Relaxed structures: Y2Sc3N5

The amount of O in Y2Sc3N5 was varied, by putting it in place of one N atom (next to 6 Sc) in cells of 20 and 10 atoms. In each cell the atoms and the lattice relaxed.

Y2Sc3N5 (I4/mmm), relaxed in PBEsol (VASP):
{"group": "I4/mmm", "cell": {"a": 3.294, "c": 23.09}, "sites": [["N", "2a", 0, 0, 0], ["N", "4e", 0, 0, 0.1948], ["N", "4e", 0, 0, 0.4056], ["Sc", "2b", 0, 0, 0.5], ["Sc", "4e", 0, 0, 0.0946], ["Y", "4e", 0, 0, 0.3042]]}

Y2Sc3N5 (I4/mmm), relaxed in rSCAN (VASP):
{"group": "I4/mmm", "cell": {"a": 3.316, "c": 23.244}, "sites": [["N", "2a", 0, 0, 0], ["N", "4e", 0, 0, 0.1946], ["N", "4e", 0, 0, 0.4058], ["Sc", "2b", 0, 0, 0.5], ["Sc", "4e", 0, 0, 0.0946], ["Y", "4e", 0, 0, 0.3043]]}

O substituting for N (next to 6 Sc) in Y2Sc3N5 (I4/mmm), 10% O, relaxed in PBEsol (VASP):
20
Lattice="-3.2869 3.2869 0 -3.2867 -3.2867 0 -1.6434 -1.6434 11.5258" pbc="T T T"
Sc -1.643 -1.643 0
N -3.287 0 0
O 0 0 0
Sc -1.643 1.643 0
N -4.93 -1.643 2.153
N -1.643 -1.643 2.155
Sc -3.287 0 2.202
Sc -3.287 -3.287 2.258
N -3.287 -3.287 4.451
Y -4.93 -1.643 4.533
Y -1.643 -1.643 4.524
N -3.287 0 4.495
Y -3.287 -3.287 7.001
N -4.93 -1.643 7.031
Y -3.287 0 6.993
N -1.643 -1.643 7.075
Sc -4.93 -1.643 9.324
Sc -1.643 -1.643 9.268
N -3.287 -3.287 9.371
N -3.287 0 9.373

O substituting for N (next to 6 Sc) in Y2Sc3N5 (I4/mmm), 10% O, relaxed in rSCAN (VASP):
20
Lattice="-3.3084 3.3084 0 -3.3084 -3.3084 0 -1.6542 -1.6542 11.6014" pbc="T T T"
Sc -1.654 -1.654 0
N -3.308 0 0
O 0 0 0
Sc -1.654 1.654 0
N -4.963 -1.654 2.163
N -1.654 -1.654 2.165
Sc -3.308 0 2.213
Sc -3.308 -3.308 2.273
N -3.308 -3.308 4.473
Y -1.654 -1.654 4.549
N -3.308 0 4.522
Y -4.963 -1.654 4.559
Y -3.308 0 7.043
Y -3.308 -3.308 7.052
N -4.963 -1.654 7.079
N -1.654 -1.654 7.128
Sc -1.654 -1.654 9.328
N -3.308 -3.308 9.437
Sc -4.963 -1.654 9.389
N -3.308 0 9.439

O substituting for N (next to 6 Sc) in Y2Sc3N5 (I4/mmm), 20% O, spin-polarized, relaxed in PBEsol (VASP):
10
Lattice="0 -3.289 0 -3.289 0 0 1.6445 -1.6445 -11.4831" pbc="T T T"
N 0 -3.289 -9.35
Sc -1.644 -1.644 -9.237
Y 0 -3.289 -6.965
N -1.644 -1.644 -7.036
Y -1.644 -1.644 -4.518
N 0 -3.289 -4.447
Sc 0 -3.289 -2.246
N -1.644 -1.644 -2.133
Sc -1.644 -1.644 0
O 0 0 0

O substituting for N (next to 6 Sc) in Y2Sc3N5 (I4/mmm), 20% O, spin-polarized, relaxed in rSCAN (VASP):
10
Lattice="0 -3.3112 0 -3.3112 0 0 1.6556 -1.6556 -11.5542" pbc="T T T"
N 0 -3.311 -9.412
Sc -1.656 -1.656 -9.296
N -1.656 -1.656 -7.083
Y 0 -3.311 -7.012
N 0 -3.311 -4.471
Y -1.656 -1.656 -4.542
Sc 0 -3.311 -2.258
N -1.656 -1.656 -2.142
Sc -1.656 -1.656 0
O 0 0 0
